Sc3In3Sn2GeAl3 (P-1)

This crystal was modelled from ScZnGaAl (Pmmm) by replacing Zn by In, then replacing Ga by Sn, then replacing 33.3% of the Sn by Ge in an ordered pattern.

The geometry is from r2SCAN (our DFT code, 500 eV cutoff) under symmetry constraints. Values from the hybrid HSE06 (our DFT code), PBEsol (our DFT code) and the machine-learned potential PET-OMat-S follow a separate relaxation.

Computing times, on virtual CPUs of a shared Intel Xeon server
Method | k-points | One run
r2SCAN (our DFT code) | 6×6×4 | 2.9 min on 2 CPUs
PBEsol (our DFT code) | 6×6×4 | 3.7 min on 1 CPU
OFR2 (VASP) | 6×6×4 | not given
r2SCAN+SOC (our DFT code) | 6×6×4 | 4.5 min on 4 CPUs
HSE06 (our DFT code) | 6×6×4 | 3.3 min on 8 CPUs
HISS (our DFT code) | 6×6×4 | 3.3 min on 8 CPUs
PET-OMat-S | n/a | under 1 s on 1 CPU
One run is the wall time to compute the 12-atom cell from scratch, at fixed geometry with those k-points, plus any analysis of its bands, orbitals and charges, which differs between methods.

HSE06 tends to make a metal's bands too wide and its moments too large, so a GGA is often nearer to measurement. The density of states is a broadened average over interpolated bands, and can be 20% or more from the value at the Fermi level itself.

Property | r2SCAN | HSE06 | PBEsol | PET-OMat-S
Formation energy (eV/atom) | −0.324 | −0.326 | −0.361 | −0.317
Volume per atom (Å³) | 20.64 | 20.72 | 20.20 | 21.10
Bulk modulus (GPa) | n/a | n/a | 76 | 68
Density of states within 0.4 eV of E_F (states/eV per atom) | 0.40 | 0.35 | 0.44 | n/a
Shear modulus (GPa) | n/a | n/a | 33 | 24
Debye temperature from elasticity (K) | n/a | n/a | 286 | 250

It has no band gap in r2SCAN. It has none in HSE06 or HISS either.

At 0 K, PBEsol finds no imaginary vibration at the zone centre. Its r2SCAN energy of mixing from ScInSnAl and ScInGeAl in the Pmmm structure is +5 meV/atom.

Triclinic, P-1 (No. 2), with a = 5.943 Å, b = 6.288 Å, c = 7.540 Å, α = 85.0°, β = 89.9°, γ = 62.0°
Al 2i (0.167, 0.169, 0.829), 1h (1/2, 1/2, 1/2)
Sc 2i (0.342, 0.323, 0.178), 1b (0, 0, 1/2)
In 2i (0.343, 0.829, 0.172), 1g (0, 1/2, 1/2)
Ge 1f (1/2, 0, 1/2)
Sn 2i (0.840, 0.326, 0.159)